Relaxed structures: Ti3TaRu4

In Ti3TaRu4, every Ta atom was replaced by Nb, Mo or W. Each began in the structure of Ti3TaRu4, and the atoms and the lattice relaxed within its symmetry.

Ti3MoRu4 (P4/mmm), unstable to distortion according to a learned potential, relaxed in PBEsol:
{"group": "P4/mmm", "cell": {"a": 3.019, "c": 12.456}, "sites": [["Mo", "1a", 0, 0, 0], ["Ru", "2h", 0.5, 0.5, 0.135], ["Ru", "2h", 0.5, 0.5, 0.377], ["Ti", "1b", 0, 0, 0.5], ["Ti", "2g", 0, 0, 0.2544]]}

Ti3WRu4 (P4/mmm), unstable to distortion according to a learned potential, relaxed in PBEsol:
{"group": "P4/mmm", "cell": {"a": 3.02, "c": 12.466}, "sites": [["Ru", "2h", 0.5, 0.5, 0.1345], ["Ru", "2h", 0.5, 0.5, 0.377], ["Ti", "1b", 0, 0, 0.5], ["Ti", "2g", 0, 0, 0.2553], ["W", "1a", 0, 0, 0]]}
